Relaxed structures: TiSiO4

Biaxial strain was applied to TiSiO4 in the (001) plane. Positive strain is tensile. Indices refer to the conventional cell of the ordered crystal (Pmmm). The atoms and the rest of the lattice relaxed, so that the only stress is the imposed one.

TiSiO4 (Pmmm), -1% biaxial strain in the (001) plane, relaxed in PBEsol (VASP):
{"group": "Pmmm", "cell": {"a": 2.769, "b": 6.198, "c": 6.312}, "sites": [["O", "2o", 0.5, 0.2118, 0], ["O", "2p", 0.5, 0.3182, 0.5], ["O", "2q", 0, 0, 0.3015], ["O", "2r", 0, 0.5, 0.1909], ["Si", "1f", 0.5, 0.5, 0], ["Si", "1g", 0, 0.5, 0.5], ["Ti", "1a", 0, 0, 0], ["Ti", "1d", 0.5, 0, 0.5]]}

TiSiO4 (Pmmm), -2% biaxial strain in the (001) plane, relaxed in PBEsol (VASP):
{"group": "Pmmm", "cell": {"a": 2.742, "b": 6.135, "c": 6.335}, "sites": [["O", "2o", 0.5, 0.2124, 0], ["O", "2p", 0.5, 0.3178, 0.5], ["O", "2q", 0, 0, 0.3006], ["O", "2r", 0, 0.5, 0.1911], ["Si", "1f", 0.5, 0.5, 0], ["Si", "1g", 0, 0.5, 0.5], ["Ti", "1a", 0, 0, 0], ["Ti", "1d", 0.5, 0, 0.5]]}

TiSiO4 (Pmmm), -3% biaxial strain in the (001) plane, relaxed in PBEsol (VASP):
{"group": "Pmmm", "cell": {"a": 2.714, "b": 6.073, "c": 6.359}, "sites": [["O", "2o", 0.5, 0.2131, 0], ["O", "2p", 0.5, 0.3175, 0.5], ["O", "2q", 0, 0, 0.2998], ["O", "2r", 0, 0.5, 0.1912], ["Si", "1f", 0.5, 0.5, 0], ["Si", "1g", 0, 0.5, 0.5], ["Ti", "1a", 0, 0, 0], ["Ti", "1d", 0.5, 0, 0.5]]}

TiSiO4 (Pmmm), -3% biaxial strain in the (001) plane, other dimensions held, relaxed in PBEsol (VASP):
{"group": "Pmmm", "cell": {"a": 2.714, "b": 6.073, "c": 6.289}, "sites": [["O", "2o", 0.5, 0.2135, 0], ["O", "2p", 0.5, 0.3171, 0.5], ["O", "2q", 0, 0, 0.2997], ["O", "2r", 0, 0.5, 0.1924], ["Si", "1f", 0.5, 0.5, 0], ["Si", "1g", 0, 0.5, 0.5], ["Ti", "1a", 0, 0, 0], ["Ti", "1d", 0.5, 0, 0.5]]}
